Crystal record: Sc2Zn2AsSbO2 (P4mm)

This crystal was derived from La2Zn2AsSbO2 (P4mm) by replacing La by Sc.

How was it computed?
Our DFT code relaxed the cell in r2SCAN, with our DFT code's soft PAW datasets, plane waves to 500 eV, Gaussian smearing of 0.1 eV. That geometry also served for LDA (VASP). A copy was also relaxed with PBEsol (our DFT code) and the machine-learned potential PET-MAD-S 1.6.

Computing times, on virtual CPUs of a shared AMD EPYC server
Method | k-points | One run
r2SCAN (our DFT code) | 10×10×5 | 64 s on 1 CPU
PBEsol (our DFT code) | 10×10×5 | 46 s on 1 CPU
LDA (VASP) | 10×10×5 | not given
r2SCAN+rVV10 (our DFT code) | 10×10×5 | 53 s on 1 CPU
PET-MAD-S 1.6 | n/a | under 1 s on 1 CPU
One run is the wall time to compute the 8-atom cell from scratch, at fixed geometry with those k-points, plus any analysis of its bands, orbitals and charges, which differs between methods.

A machine-learned potential finds that this structure, once disturbed, distorts and gains at least 17 meV per atom. The density of states is a broadened average over interpolated bands, and can be 20% or more from the value at the Fermi level itself.

Where are the atoms?
The crystal is tetragonal (P4mm). Its primitive cell in POSCAR format:
Sc2Zn2AsSbO2
1.0
3.8448 0 0
0 3.8448 0
0 0 8.9906
O Zn As Sb Sc
2 2 1 1 2
Direct
0.5 0 0.1271
0 0.5 0.1271
0.5 0 0.6507
0 0.5 0.6507
0.5 0.5 0.8312
0 0 0.4407
0 0 0.0267
0.5 0.5 0.2295

What does the calculation predict?
Property | r2SCAN | PBEsol | PET-MAD-S 1.6 | LDA
Formation energy (eV/atom) | −1.752 | −1.618 | n/a | n/a
Volume per atom (Å³) | 16.61 | 16.24 | 16.61 | n/a
Bulk modulus (GPa) | n/a | 80 | 78 | n/a
Density of states at E_F (states/eV per atom) | 0.15 | 0.28 | n/a | 0.27
Highest phonon at Γ (cm⁻¹) | n/a | 500 | 517 | n/a

It has no band gap in r2SCAN.

What is known of its stability?
At 0 K, PBEsol finds no imaginary vibration at the zone centre.